Relaxed structures: Sr2N2Cl

Biaxial strain was applied to Sr2N2Cl in the (001) plane. Positive strain is tensile. Indices refer to the conventional cell of the ordered crystal (C2/c). The atoms and the rest of the lattice relaxed, so that the only stress is the imposed one.

Sr2N2Cl (C2/c), relaxed in r2SCAN+rVV10:
{"group": "C2/c", "cell": {"a": 14.549, "b": 4.077, "c": 6.743, "beta": 102.27}, "sites": [["Cl", "4e", 0, 0.2728, 0.75], ["N", "8f", 0.2227, 0.3629, 0.5262], ["Sr", "8f", 0.1473, 0.1962, 0.1544]]}

Sr2N2Cl (C2/c), -1% biaxial strain in the (001) plane, relaxed in r2SCAN:
{"group": "C2/c", "cell": {"a": 14.505, "b": 4.063, "c": 6.829, "beta": 102.43}, "sites": [["Cl", "4e", 0, 0.2723, 0.75], ["N", "8f", 0.2224, 0.362, 0.5265], ["Sr", "8f", 0.1473, 0.1977, 0.1561]]}

Sr2N2Cl (C2/c), -1% biaxial strain in the (001) plane, relaxed in PBEsol:
{"group": "C2/c", "cell": {"a": 14.298, "b": 4.03, "c": 6.742, "beta": 102.16}, "sites": [["Cl", "4e", 0, 0.2781, 0.75], ["N", "8f", 0.2226, 0.3643, 0.5262], ["Sr", "8f", 0.1467, 0.1941, 0.1532]]}

Sr2N2Cl (C2/c), -1% biaxial strain in the (001) plane, relaxed in r2SCAN+rVV10:
{"group": "C2/c", "cell": {"a": 14.403, "b": 4.036, "c": 6.793, "beta": 102.42}, "sites": [["Cl", "4e", 0, 0.2777, 0.75], ["N", "8f", 0.2222, 0.3627, 0.5264], ["Sr", "8f", 0.1466, 0.1951, 0.1556]]}

Sr2N2Cl (C2/c), -1% biaxial strain in the (001) plane, relaxed in HISS:
{"group": "C2/c", "cell": {"a": 14.517, "b": 4.028, "c": 6.835, "beta": 102.93}, "sites": [["Cl", "4e", 0, 0.2675, 0.75], ["N", "8f", 0.2227, 0.3605, 0.5266], ["Sr", "8f", 0.1478, 0.2028, 0.159]]}

Sr2N2Cl (C2/c), -1% biaxial strain in the (001) plane, relaxed in HSE06:
{"group": "C2/c", "cell": {"a": 14.592, "b": 4.041, "c": 6.862, "beta": 102.81}, "sites": [["Cl", "4e", 0, 0.266, 0.75], ["N", "8f", 0.2228, 0.361, 0.5268], ["Sr", "8f", 0.1481, 0.2032, 0.1588]]}

Sr2N2Cl (C2/c), -2% biaxial strain in the (001) plane, relaxed in r2SCAN:
{"group": "C2/c", "cell": {"a": 14.359, "b": 4.022, "c": 6.872, "beta": 102.52}, "sites": [["Cl", "4e", 0, 0.2774, 0.75], ["N", "8f", 0.2219, 0.362, 0.5266], ["Sr", "8f", 0.1467, 0.1962, 0.1571]]}

Sr2N2Cl (C2/c), -2% biaxial strain in the (001) plane, relaxed in PBEsol:
{"group": "C2/c", "cell": {"a": 14.154, "b": 3.989, "c": 6.792, "beta": 102.35}, "sites": [["Cl", "4e", 0, 0.2832, 0.75], ["N", "8f", 0.2221, 0.3639, 0.5264], ["Sr", "8f", 0.1459, 0.1928, 0.1543]]}

Sr2N2Cl (C2/c), -2% biaxial strain in the (001) plane, relaxed in r2SCAN+rVV10:
{"group": "C2/c", "cell": {"a": 14.257, "b": 3.996, "c": 6.839, "beta": 102.59}, "sites": [["Cl", "4e", 0, 0.2823, 0.75], ["N", "8f", 0.2217, 0.3626, 0.5264], ["Sr", "8f", 0.146, 0.1935, 0.1565]]}

Sr2N2Cl (C2/c), -2% biaxial strain in the (001) plane, relaxed in HISS:
{"group": "C2/c", "cell": {"a": 14.37, "b": 3.987, "c": 6.867, "beta": 102.89}, "sites": [["Cl", "4e", 0, 0.2732, 0.75], ["N", "8f", 0.2224, 0.3612, 0.5264], ["Sr", "8f", 0.1472, 0.2003, 0.1598]]}

Sr2N2Cl (C2/c), -2% biaxial strain in the (001) plane, relaxed in HSE06:
{"group": "C2/c", "cell": {"a": 14.444, "b": 4.0, "c": 6.893, "beta": 102.76}, "sites": [["Cl", "4e", 0, 0.2718, 0.75], ["N", "8f", 0.2224, 0.3614, 0.5268], ["Sr", "8f", 0.1475, 0.2009, 0.1598]]}

Sr2N2Cl (C2/c), -3% biaxial strain in the (001) plane, relaxed in r2SCAN:
{"group": "C2/c", "cell": {"a": 14.212, "b": 3.981, "c": 6.916, "beta": 102.62}, "sites": [["Cl", "4e", 0, 0.2822, 0.75], ["N", "8f", 0.2216, 0.3625, 0.5264], ["Sr", "8f", 0.1461, 0.194, 0.1576]]}

Sr2N2Cl (C2/c), -3% biaxial strain in the (001) plane, relaxed in PBEsol:
{"group": "C2/c", "cell": {"a": 14.009, "b": 3.948, "c": 6.841, "beta": 102.57}, "sites": [["Cl", "4e", 0, 0.2878, 0.75], ["N", "8f", 0.2216, 0.3639, 0.5262], ["Sr", "8f", 0.1452, 0.1911, 0.1548]]}

Sr2N2Cl (C2/c), -3% biaxial strain in the (001) plane, relaxed in r2SCAN+rVV10:
{"group": "C2/c", "cell": {"a": 14.112, "b": 3.955, "c": 6.884, "beta": 102.78}, "sites": [["Cl", "4e", 0, 0.2865, 0.75], ["N", "8f", 0.2212, 0.363, 0.526], ["Sr", "8f", 0.1453, 0.1916, 0.1569]]}

Sr2N2Cl (C2/c), -3% biaxial strain in the (001) plane, relaxed in HISS:
{"group": "C2/c", "cell": {"a": 14.223, "b": 3.947, "c": 6.899, "beta": 102.9}, "sites": [["Cl", "4e", 0, 0.2785, 0.75], ["N", "8f", 0.222, 0.3619, 0.5262], ["Sr", "8f", 0.1466, 0.1978, 0.1604]]}

Sr2N2Cl (C2/c), -3% biaxial strain in the (001) plane, relaxed in HSE06:
{"group": "C2/c", "cell": {"a": 14.296, "b": 3.959, "c": 6.926, "beta": 102.78}, "sites": [["Cl", "4e", 0, 0.2772, 0.75], ["N", "8f", 0.222, 0.362, 0.5265], ["Sr", "8f", 0.1469, 0.1985, 0.1605]]}

Sr2N2Cl (C2/c), -3% biaxial strain in the (001) plane, other dimensions held, relaxed in r2SCAN:
{"group": "C2/c", "cell": {"a": 14.213, "b": 3.981, "c": 6.773, "beta": 102.01}, "sites": [["Cl", "4e", 0, 0.2859, 0.75], ["N", "8f", 0.2217, 0.3634, 0.5267], ["Sr", "8f", 0.1458, 0.1916, 0.1574]]}

Sr2N2Cl (C2/c), -3% biaxial strain in the (001) plane, other dimensions held, relaxed in PBEsol:
{"group": "C2/c", "cell": {"a": 14.01, "b": 3.948, "c": 6.683, "beta": 101.66}, "sites": [["Cl", "4e", 0, 0.2922, 0.75], ["N", "8f", 0.2219, 0.3656, 0.5265], ["Sr", "8f", 0.145, 0.1882, 0.1549]]}

Sr2N2Cl (C2/c), -3% biaxial strain in the (001) plane, other dimensions held, relaxed in r2SCAN+rVV10:
{"group": "C2/c", "cell": {"a": 14.112, "b": 3.955, "c": 6.735, "beta": 101.92}, "sites": [["Cl", "4e", 0, 0.2908, 0.75], ["N", "8f", 0.2215, 0.3643, 0.5265], ["Sr", "8f", 0.1452, 0.1889, 0.157]]}

Sr2N2Cl (C2/c), -3% biaxial strain in the (001) plane, other dimensions held, relaxed in HISS:
{"group": "C2/c", "cell": {"a": 14.224, "b": 3.947, "c": 6.792, "beta": 102.68}, "sites": [["Cl", "4e", 0, 0.2809, 0.75], ["N", "8f", 0.2221, 0.3623, 0.5264], ["Sr", "8f", 0.1464, 0.1962, 0.1596]]}

Sr2N2Cl (C2/c), -3% biaxial strain in the (001) plane, other dimensions held, relaxed in HSE06:
{"group": "C2/c", "cell": {"a": 14.298, "b": 3.959, "c": 6.819, "beta": 102.59}, "sites": [["Cl", "4e", 0, 0.2795, 0.75], ["N", "8f", 0.222, 0.3625, 0.5266], ["Sr", "8f", 0.1466, 0.1969, 0.1596]]}
